Relaxed structures: GeSiO4

In GeSiO4, every Si atom was replaced by Ti, Sn or Hf. Each began in the structure of GeSiO4, and the atoms and the lattice relaxed within its symmetry.

GeTiO4 (P-6m2), unstable to distortion according to a learned potential, relaxed in PBEsol (GPAW):
{"group": "P-6m2", "cell": {"a": 5.808, "c": 9.418}, "sites": [["Ge", "2h", "1/3", "2/3", 0.1848], ["O", "1c", "1/3", "2/3", 0], ["O", "1f", "2/3", "1/3", 0.5], ["O", "6n", 0.0049, 0.5024, 0.2469], ["Ti", "2i", "2/3", "1/3", 0.3084]]}

GeSnO4 (P-6m2), unstable to distortion according to a learned potential, relaxed in PBEsol (GPAW):
{"group": "P-6m2", "cell": {"a": 5.953, "c": 9.718}, "sites": [["Ge", "2h", "1/3", "2/3", 0.1791], ["O", "1c", "1/3", "2/3", 0], ["O", "1f", "2/3", "1/3", 0.5], ["O", "6n", 0.0149, 0.5075, 0.2384], ["Sn", "2i", "2/3", "1/3", 0.3038]]}

GeTiO4 (P-6m2), held on the lattice of GeSiO4, relaxed in PBEsol (GPAW) (doubtful):
{"group": "P-6m2", "cell": {"a": 5.474, "c": 8.938}, "sites": [["Ge", "2h", "1/3", "2/3", 0.1848], ["O", "1c", "1/3", "2/3", 0], ["O", "1f", "2/3", "1/3", 0.5], ["O", "6n", 0.0043, 0.5022, 0.2483], ["Ti", "2i", "2/3", "1/3", 0.3099]]}
